Crystal record: La5Ag4Cd (P4/mmm)

This crystal was built from La5Ag4Al (P4/mmm) by replacing Al by Cd.

How was it computed?
r2SCAN: meta-GGA DFT (VASP), gave the structure
PBEsol: plane-wave DFT (VASP), relaxed for itself
PET-OMAD-S: machine-learned potential, relaxed for itself
OFR2: meta-GGA DFT (VASP), at the r2SCAN geometry

Computing times, on virtual CPUs of a shared Intel Xeon server
Method | k-points | One run
r2SCAN (VASP) | 8×8×2 | 2.9 min on 12 CPUs
PBEsol (VASP) | 8×8×2 | 4 min on 2 CPUs
OFR2 (VASP) | 8×8×2 | 38 min on 4 CPUs
PET-OMAD-S | n/a | under 1 s on 1 CPU
One run is the wall time to compute the 10-atom cell from scratch, at fixed geometry with those k-points, plus any analysis of its bands, orbitals and charges, which differs between methods.

OFR2 is an orbital-free form of r2SCAN, made for metals, which takes the density's Laplacian in place of the kinetic energy density. The density of states is a broadened average over interpolated bands, and can be 20% or more from the value at the Fermi level itself.

Where are the atoms?
The crystal is tetragonal (P4/mmm). Its primitive cell in POSCAR format:
La5Ag4Cd
1.0
3.8243 0 0
0 3.8243 0
0 0 19.3212
Cd Ag La
1 4 5
Direct
0.5 0.5 0.5
0.5 0.5 0.0978
0.5 0.5 0.9022
0.5 0.5 0.2964
0.5 0.5 0.7036
0 0 0
0 0 0.1976
0 0 0.8024
0 0 0.3943
0 0 0.6057

What does the calculation predict?
Method | Formation energy (eV/atom) | Volume per atom (Å³) | Density of states at E_F (states/eV per atom)
r2SCAN | −0.298 | 28.26 | 0.90
PBEsol | −0.243 | 26.86 | 1.12
PET-OMAD-S | −0.343 | 27.13 | n/a
OFR2 | n/a | n/a | 1.02

It has no band gap in r2SCAN, and the states at the Fermi level are mainly La d.

What is known of its stability?
At 0 K, PET-OMAD-S finds almost no stiffness against one strain.